Relaxed structures: TiMo3Al2C2

One point defect at a time was put into TiMo3Al2C2: Ti vacancy; Al-on-Mo antisite (site 2 of 3). The perfect cell has 32 atoms. Its lattice was held, and the atoms relaxed.

A neutral Ti vacancy in TiMo3Al2C2 (P3m1), 32-atom cell, relaxed in PBEsol (VASP):
{"group": "P3m1", "cell": {"a": 6.005, "c": 13.433}, "sites": [["Al", "1a", 0, 0, 0.7512], ["Al", "1b", "1/3", "2/3", 0.2478], ["Al", "3d", 0.3281, 0.164, 0.2494], ["Al", "3d", 0.502, 0.004, 0.7502], ["C", "1c", "2/3", "1/3", 0.5002], ["C", "1c", "2/3", "1/3", 0.9994], ["C", "3d", 0.1652, 0.3304, 0.4985], ["C", "3d", 0.1673, 0.3346, 0.9984], ["Mo", "1a", 0, 0, 0.0869], ["Mo", "1b", "1/3", "2/3", 0.5966], ["Mo", "1b", "1/3", "2/3", 0.9079], ["Mo", "3d", 0.0014, 0.5007, 0.0872], ["Mo", "3d", 0.3281, 0.164, 0.587], ["Mo", "3d", 0.334, 0.167, 0.9102], ["Ti", "3d", 0.004, 0.502, 0.4176]]}

A neutral Al-on-Mo antisite (site 2 of 3) in TiMo3Al2C2 (P3m1), 32-atom cell, relaxed in PBEsol (VASP):
{"group": "P3m1", "cell": {"a": 6.005, "c": 13.433}, "sites": [["Al", "1a", 0, 0, 0.2485], ["Al", "1a", 0, 0, 0.9096], ["Al", "1c", "2/3", "1/3", 0.7515], ["Al", "3d", 0.1674, 0.3348, 0.748], ["Al", "3d", 0.5012, 0.0025, 0.2487], ["C", "1b", "1/3", "2/3", 0.0001], ["C", "1b", "1/3", "2/3", 0.5], ["C", "3d", 0.3263, 0.1632, 0.9996], ["C", "3d", 0.332, 0.166, 0.5002], ["Mo", "1a", 0, 0, 0.5899], ["Mo", "1c", "2/3", "1/3", 0.0838], ["Mo", "3d", 0.1648, 0.3297, 0.0888], ["Mo", "3d", 0.5003, 0.0007, 0.5883], ["Mo", "3d", 0.5023, 0.0047, 0.9122], ["Ti", "1c", "2/3", "1/3", 0.4155], ["Ti", "3d", 0.1667, 0.3334, 0.4147]]}
